Crystal record: Mg2AlSn (I4/mmm)

The starting structure is a calculated one from the Alexandria database (agm005732059).

Method
Structure relaxed by r2SCAN in our DFT code. Relaxed separately: the hybrid HSE06 (our DFT code).

Computing times, on virtual CPUs of a shared AMD EPYC server
Method | k-points | One run
r2SCAN (our DFT code) | 12×12×12 | 46 s on 1 CPU
r2SCAN+D3(BJ) (our DFT code) | 12×12×12 | 25 s on 1 CPU
SCAN+rVV10 (VASP) | 12×12×12 | not given
HSE06 (our DFT code) | 10×10×10 | 22 s on 8 CPUs
HISS+SOC (our DFT code) | 10×10×10 | 75 s on 16 CPUs
One run is the wall time to compute the 4-atom cell from scratch, at fixed geometry with those k-points, plus any analysis of its bands, orbitals and charges, which differs between methods.

The plasma energy is the unscreened one, from the bands' slopes on the Fermi surface, which was sampled on a fine grid of its own, and not on the k-mesh. It is not the plasmon's energy, which is shifted by transitions between bands. Among metals that have been measured, Drude fits to optical data mostly come within 10% of such values for simple and noble metals. They are up to about 40% lower for transition metals and their compounds, and lower still for strongly correlated ones. The mean over directions is a root mean square. The resistivity is only the part that phonons cause in a perfect, ordered crystal, by the Boltzmann equation with harmonic phonons and no thermal expansion. In tests, half of 74 compounds measured 1.1 to 2 times r2SCAN's value, or 1.2 to 2.1 times PBEsol's, in part from their defects. A quarter measured more, carbides often several times as much, and a few about a third less than was computed. The mean over directions is the inverse of the mean conductivity, and is near a polycrystal's value. HSE06 tends to make a metal's bands too wide and its moments too large, so a GGA is often nearer to measurement.

Structure
The crystal is tetragonal (I4/mmm). Its primitive cell in JSON:
{"lattice_angstrom": [[-2.1881, 2.1881, 4.3666], [2.1881, -2.1881, 4.3666], [2.1881, 2.1881, -4.3666]], "species": ["Mg", "Mg", "Al", "Sn"], "fractional": [[0.75, 0.25, 0.5], [0.25, 0.75, 0.5], [0.0, 0.0, 0.0], [0.5, 0.5, 0.0]]}

Properties
Property | r2SCAN | HSE06
Formation energy (eV/atom) | −0.026 | −0.042
Volume per atom (Å³) | 20.91 | 21.15
Resistivity from phonons at 300 K (mean over directions), in μΩ cm | 7.50 | n/a
Drude plasma energy (mean over directions), in eV | 8.79 | n/a

It has no band gap in r2SCAN. It has none in HSE06 or HISS+SOC either.

Stability
At 0 K, r2SCAN finds no imaginary vibration in a supercell of 256 atoms.